Relaxed structures: LiGeTaO5

A uniaxial stress strained LiGeTaO5 along [010]. Positive strain is tensile. The atoms and the rest of the lattice relaxed, so that the only stress is the imposed one.

LiGeTaO5 (C2/c), -1.2% uniaxial strain along [010], relaxed in PBEsol (VASP):
{"group": "C2/c", "cell": {"a": 7.632, "b": 8.024, "c": 7.526, "beta": 119.72}, "sites": [["Ge", "4e", 0, 0.3629, 0.75], ["Li", "4e", 0, 0.3061, 0.25], ["O", "4e", 0, 0.0659, 0.25], ["O", "8f", 0.0037, 0.2399, 0.9443], ["O", "8f", 0.1992, 0.4931, 0.3479], ["Ta", "4a", 0, 0, 0]]}

LiGeTaO5 (C2/c), +1.2% uniaxial strain along [010], relaxed in PBEsol (VASP):
{"group": "C2/c", "cell": {"a": 7.583, "b": 8.219, "c": 7.486, "beta": 119.43}, "sites": [["Ge", "4e", 0, 0.3588, 0.25], ["Li", "4e", 0, 0.3087, 0.75], ["O", "4e", 0, 0.0678, 0.75], ["O", "8f", 0.0017, 0.2352, 0.0595], ["O", "8f", 0.1981, 0.4986, 0.8504], ["Ta", "4a", 0, 0, 0]]}

LiGeTaO5 (C2/c), +2.4% uniaxial strain along [010], relaxed in PBEsol (VASP):
{"group": "C2/c", "cell": {"a": 7.555, "b": 8.317, "c": 7.467, "beta": 119.24}, "sites": [["Ge", "4e", 0, 0.3566, 0.25], ["Li", "4e", 0, 0.31, 0.75], ["O", "4e", 0, 0.0684, 0.75], ["O", "8f", 0.005, 0.233, 0.0615], ["O", "8f", 0.1977, 0.4985, 0.3522], ["Ta", "4a", 0, 0, 0]]}

LiGeTaO5 (C2/c), +2.4% uniaxial strain along [010], other dimensions held, relaxed in PBEsol (VASP):
{"group": "C2/c", "cell": {"a": 7.61, "b": 8.317, "c": 7.505, "beta": 119.59}, "sites": [["Ge", "4e", 0, 0.3565, 0.75], ["Li", "4e", 0, 0.31, 0.25], ["O", "4e", 0, 0.0675, 0.25], ["O", "8f", 0.005, 0.2328, 0.5622], ["O", "8f", 0.198, 0.4978, 0.8513], ["Ta", "4a", 0, 0, 0]]}
